HfTi3Ge2Si6 (P2)

The starting structure is that of TiSi2 (Fddd), with 1/4 of the Ti replaced by Hf and 1/4 of the Si replaced by Ge in one ordered arrangement.

We optimised the atoms and lattice with plane-wave PBE in GPAW, keeping the symmetry. For comparison we relaxed it with the machine-learned potential MACE-MPA-0.

Computing times, on virtual CPUs of a shared server
Method | k-points | One run
PBE (GPAW) | 8×4×7 | 2.4 min on 8 CPUs
MACE-MPA-0 | n/a | 1.2 s on 1 CPU
One run is the wall time to compute the 12-atom cell from scratch, at fixed geometry with those k-points, plus any analysis of its bands, orbitals and charges, which differs between methods.

The density of states is a broadened average over interpolated bands, and can be 20% or more from the value at the Fermi level itself. The k-mesh alone can make changes of about 3% in the density of states, so its trend here is hardly resolved.

The crystal is monoclinic (P2). Its primitive cell in extended XYZ format, in Å:
12
Lattice="4.9312 0 -0.0026 0 8.4676 0 -2.4669 0 4.3808" pbc="T T T"
Si 0 1.372 0
Si 0 7.061 0
Si -1.233 7.705 2.19
Si 2.466 5.627 -0.001
Si 1.232 3.495 2.189
Si 1.232 0.799 2.189
Ti 0 4.238 0
Ti -1.233 2.093 2.19
Ti 1.232 6.36 2.189
Ge -1.233 4.946 2.19
Ge 2.466 2.885 -0.001
Hf 2.466 8.457 -0.001

At 0 K, MACE-MPA-0 finds no imaginary vibration in a supercell of 48 atoms.

Formation energy (eV/atom): PBE gives −0.482, MACE-MPA-0 gives −0.473
Volume per atom (Å³): PBE gives 15.24, MACE-MPA-0 gives 15.11
Bulk modulus (GPa): MACE-MPA-0 gives 149
Density of states within 0.4 eV of E_F (states/eV per atom): PBE gives 0.36

It has no band gap in PBE, and the states at the Fermi level are mainly Ti d.